Relaxed structures: TiOF

Films of TiOF with (0001) faces were cut to different thicknesses. Each has the bulk's composition, and bare surfaces. Indices refer to the conventional cell of the ordered crystal (R-3m). The in-plane lattice was held at the bulk's, and all atoms relaxed.

TiOF (R-3m), spin-polarized, relaxed in PBEsol (VASP):
{"group": "R-3m", "cell": {"a": 3.447, "c": 17.318}, "sites": [["F", "6c", 0, 0, 0.3713], ["O", "6c", 0, 0, 0.1214], ["Ti", "6c", 0, 0, 0.2381]]}

The (0001) surface of TiOF (R-3m), 5.8 Å film, spin-polarized, relaxed in PBEsol (VASP):
6
Lattice="3.4475 0 0 -1.7238 2.9856 0 0 0 17.4519" pbc="T T F"
F 0 1.99 6.451
Ti 1.724 0.995 7.503
O 0 0 7.951
O 1.724 0.995 9.501
Ti 0 0 9.949
F 0 1.99 11.001

The (0001) surface of TiOF (R-3m), 11.5 Å film, spin-polarized, relaxed in PBEsol (VASP):
12
Lattice="3.4475 0 0 -1.7238 2.9856 0 0 0 23.2208" pbc="T T F"
F 0 1.99 6.439
Ti 1.724 0.995 7.494
O 0 0 7.926
O 1.724 0.995 9.487
Ti 0 0 9.956
F 0 1.99 10.947
F 0 0 12.274
Ti 0 1.99 13.265
O 1.724 0.995 13.734
O 0 1.99 15.294
Ti 1.724 0.995 15.726
F 0 0 16.782

The (0001) surface of TiOF (R-3m), 17.3 Å film, spin-polarized, relaxed in PBEsol (VASP):
18
Lattice="3.4475 0 0 -1.7238 2.9856 0 0 0 28.9897" pbc="T T F"
F 0 1.99 6.433
Ti 1.724 0.995 7.488
O 0 0 7.92
O 1.724 0.995 9.478
Ti 0 0 9.949
F 0 1.99 10.936
F 0 0 12.259
Ti 0 1.99 13.257
O 1.724 0.995 13.71
O 0 1.99 15.28
Ti 1.724 0.995 15.732
F 0 0 16.731
F 1.724 0.995 18.054
Ti 0 0 19.041
O 0 1.99 19.511
O 0 0 21.07
Ti 0 1.99 21.501
F 1.724 0.995 22.556
